Relaxed structures: Li2TaNbO6

In Li2TaNbO6, one Nb atom in 4 was replaced by Ti or Zr. All runs used one cell of 40 atoms, in which the atoms and the lattice relaxed.

Ti substituting for Nb in Li2TaNbO6 (R3), 1 in 4, spin-polarized, relaxed in PBEsol (VASP):
{"group": "R3", "cell": {"a": 10.365, "c": 14.16}, "sites": [["Li", "3a", 0, 0, 0.3517], ["Li", "3a", 0, 0, 0.6397], ["Li", "9b", 0.1665, 0.8325, 0.9739], ["Li", "9b", 0.1699, 0.8294, 0.6897], ["Nb", "9b", 0.0019, 0.5017, 0.1459], ["O", "9b", 0.008, 0.8182, 0.577], ["O", "9b", 0.0086, 0.3192, 0.5785], ["O", "9b", 0.0105, 0.8543, 0.2468], ["O", "9b", 0.0212, 0.1716, 0.0918], ["O", "9b", 0.022, 0.6764, 0.0884], ["O", "9b", 0.1513, 0.4757, 0.0882], ["O", "9b", 0.1583, 0.0148, 0.7566], ["O", "9b", 0.1761, 0.1534, 0.9124], ["Ta", "3a", 0, 0, 0.8542], ["Ta", "9b", 0.0069, 0.5035, 0.8524], ["Ti", "3a", 0, 0, 0.15]]}
